Sc3TiAu4 (P4/mmm)

Sc3TiAu4 was modelled from Sc3TiIr4 (P4/mmm) by replacing Ir by Au.

Structure relaxed by r2SCAN in a DFT program. Also run on that structure: the hybrid HSE06. Relaxed separately: PBEsol.

Computing times, on virtual CPUs of a shared Intel Xeon server
Method | k-points | One run
r2SCAN | 12×12×3 | 2.4 min on 4 CPUs
PBEsol | 12×12×3 | 2.7 min on 4 CPUs
HSE06 | 10×10×3 | 2.7 min on 12 CPUs
PBEsol+DMFT (w2dynamics) | 10×10×4 | not given
One run is the wall time to compute the 8-atom cell from scratch, at fixed geometry with those k-points, plus any analysis of its bands, orbitals and charges, which differs between methods. DMFT's k-points and times are for primitive cells, which can have fewer atoms, and one run covers its bands and all the iterations of its loop.

A machine-learned potential finds that this structure, once disturbed, distorts and gains at least 13 meV per atom. r2SCAN tends to overstate a metal's moments. HSE06 tends to make a metal's bands too wide and its moments too large, so a GGA is often nearer to measurement. Bulk Sc3TiAu4 was computed with parallel spins. At its relaxed geometry under PBEsol, one antiparallel start ends within 15 meV per magnetic atom, so the true order is left open. That test may not hold for r2SCAN, which finds much larger moments.

data_Sc3TiAu4
_symmetry_space_group_name_H-M 'P4/mmm'
_symmetry_Int_Tables_number 123
_cell_length_a 3.375
_cell_length_b 3.375
_cell_length_c 13.232
_cell_angle_alpha 90
_cell_angle_beta 90
_cell_angle_gamma 90
loop_
_atom_site_label
_atom_site_fract_x
_atom_site_fract_y
_atom_site_fract_z
Sc1 0 0 0
Sc2 0 0 0.2568
Ti1 0 0 0.5
Au1 0.5 0.5 0.1274
Au2 0.5 0.5 0.3814

At 0 K, PBEsol finds no imaginary vibration at the zone centre, though the machine-learned potential MACE-MPA-0 finds it unstable, with imaginary vibration in a supercell of 32 atoms (down to 40i cm⁻¹).

Property | r2SCAN | HSE06 | PBEsol
Formation energy (eV/atom) | −0.749 | n/a | −0.701
Spin moment per atom (μB) | 0.17 | 0.20 | 0.11
Volume per atom (Å³) | 18.84 | n/a | 18.35
Bulk modulus (GPa) | n/a | n/a | 124

It has no band gap in r2SCAN, and the states at the Fermi level are mainly Sc d and Ti d. It has none in HSE06 either. The machine-learned potential MACE-MPA-0 disagrees on the bulk modulus, giving 92 GPa. Dynamical mean-field theory (PBEsol+DMFT in w2dynamics; U = 3.7 eV and J = 0.57 eV on Ti d) describes the paramagnet at 600 K. Such results depend on U and J. The paramagnet is a Fermi liquid. It has a mass enhancement of 1.4 and unscreened d moments of up to 0.8 μB.